Relaxed structures: MnCo3Al2

In MnCo3Al2, one Al atom in 8 was replaced by Ge or Hg. All runs used one cell of 24 atoms, in which the atoms and the lattice relaxed.

MnCo3Al2 (P4/mmm), spin-polarized, relaxed in r2SCAN:
{"group": "P4/mmm", "cell": {"a": 2.852, "c": 8.484}, "sites": [["Al", "2g", 0, 0, 0.3311], ["Co", "1d", 0.5, 0.5, 0.5], ["Co", "2h", 0.5, 0.5, 0.1667], ["Mn", "1a", 0, 0, 0]]}

Ge substituting for Al in MnCo3Al2 (P4/mmm), 1 in 8, spin-polarized, relaxed in r2SCAN:
{"group": "I4mm", "cell": {"a": 5.718, "c": 16.961}, "sites": [["Al", "2a", 0, 0, 0.3367], ["Al", "2a", 0, 0, 0.6656], ["Al", "2a", 0, 0, 0.8338], ["Al", "4b", 0, 0.5, 0.1654], ["Al", "4b", 0, 0.5, 0.3347], ["Co", "8c", 0.2471, 0.2471, 0.2493], ["Co", "8c", 0.2482, 0.2482, 0.0847], ["Co", "8c", 0.2498, 0.2498, 0.9161], ["Ge", "2a", 0, 0, 0.1643], ["Mn", "2a", 0, 0, 0.5009], ["Mn", "2a", 0, 0, 0.9987], ["Mn", "4b", 0, 0.5, 0.4997]]}

Ge substituting for Al in MnCo3Al2 (P4/mmm), 1 in 8, spin-polarized, relaxed in PBEsol:
{"group": "I4mm", "cell": {"a": 5.656, "c": 16.876}, "sites": [["Al", "2a", 0, 0, 0.3367], ["Al", "2a", 0, 0, 0.6655], ["Al", "2a", 0, 0, 0.8338], ["Al", "4b", 0, 0.5, 0.1653], ["Al", "4b", 0, 0.5, 0.3346], ["Co", "8c", 0.2472, 0.2472, 0.2492], ["Co", "8c", 0.2481, 0.2481, 0.0819], ["Co", "8c", 0.2495, 0.2495, 0.919], ["Ge", "2a", 0, 0, 0.1646], ["Mn", "2a", 0, 0, 0.5009], ["Mn", "2a", 0, 0, 0.9988], ["Mn", "4b", 0, 0.5, 0.4997]]}

Hg substituting for Al in MnCo3Al2 (P4/mmm), 1 in 8, spin-polarized, relaxed in r2SCAN:
{"group": "I4mm", "cell": {"a": 5.766, "c": 17.099}, "sites": [["Al", "2a", 0, 0, 0.3356], ["Al", "2a", 0, 0, 0.6667], ["Al", "2a", 0, 0, 0.8364], ["Al", "4b", 0, 0.5, 0.1659], ["Al", "4b", 0, 0.5, 0.3354], ["Co", "8c", 0.2419, 0.2419, 0.5803], ["Co", "8c", 0.2434, 0.2434, 0.7531], ["Co", "8c", 0.2488, 0.2488, 0.4165], ["Hg", "2a", 0, 0, 0.1649], ["Mn", "2a", 0, 0, 0.4984], ["Mn", "2a", 0, 0, 0.998], ["Mn", "4b", 0, 0.5, 0.4989]]}

Hg substituting for Al in MnCo3Al2 (P4/mmm), 1 in 8, spin-polarized, relaxed in PBEsol:
{"group": "I4mm", "cell": {"a": 5.695, "c": 17.024}, "sites": [["Al", "2a", 0, 0, 0.3353], ["Al", "2a", 0, 0, 0.6673], ["Al", "2a", 0, 0, 0.8368], ["Al", "4b", 0, 0.5, 0.1657], ["Al", "4b", 0, 0.5, 0.3356], ["Co", "8c", 0.2383, 0.2383, 0.5766], ["Co", "8c", 0.2436, 0.2436, 0.7537], ["Co", "8c", 0.2493, 0.2493, 0.4195], ["Hg", "2a", 0, 0, 0.1631], ["Mn", "2a", 0, 0, 0.4979], ["Mn", "2a", 0, 0, 0.9993], ["Mn", "4b", 0, 0.5, 0.4992]]}
